AgHgGa2O4 (P-6m2)

This crystal was modelled from AgAuAl2O4 (P-6m2) by replacing Au by Hg, then replacing Al by Ga.

r2SCAN: meta-GGA DFT (VASP), gave the structure
HSE06: hybrid DFT (VASP), at the r2SCAN geometry
SevenNet-l3i5: machine-learned potential, relaxed for itself

Computing times, on virtual CPUs of a shared AMD EPYC server
Method | k-points | One run
r2SCAN (VASP) | 15×15×3 | 3.4 min on 2 CPUs
rMGGAC (VASP) | 15×15×3 | 2.4 min on 6 CPUs
rSCAN (VASP) | 15×15×3 | 6.7 min on 2 CPUs
HSE06 (VASP) | 16×16×4 | 3.8 h on 16 CPUs
SevenNet-l3i5 | n/a | under 1 s on 1 CPU
One run is the wall time to compute the 8-atom cell from scratch, at fixed geometry with those k-points, plus any analysis of its bands, orbitals and charges, which differs between methods. HSE06 (VASP) takes its exact exchange from every second k-point along each axis.

HSE06 tends to make a metal's bands too wide and its moments too large, so a GGA is often nearer to measurement. The density of states is a broadened average over interpolated bands, and can be 20% or more from the value at the Fermi level itself.

{"space_group": "P-6m2 (No. 187)", "abc_angstrom": [2.998, 2.998, 12.972], "angles": [90, 90, 120], "sites": [["O", "2i", 0.6667, 0.3333, 0.1614], ["O", "2g", 0, 0, 0.3161], ["Ga", "2h", 0.3333, 0.6667, 0.2395], ["Ag", "1e", 0.6667, 0.3333, 0], ["Hg", "1b", 0, 0, 0.5]]}

At 0 K, SevenNet-l3i5 finds no imaginary vibration in a supercell of 32 atoms.

Method | Formation energy (eV/atom) | Volume per atom (Å³) | Bulk modulus (GPa) | Density of states within 0.4 eV of E_F (states/eV per atom)
r2SCAN | −1.372 | 12.62 | n/a | 0.26
HSE06 | n/a | n/a | n/a | 0.18
SevenNet-l3i5 | −1.186 | 13.12 | 116 | n/a

It has no band gap in r2SCAN, and the states at the Fermi level are mainly O p and Ag d. It has none in HSE06 either.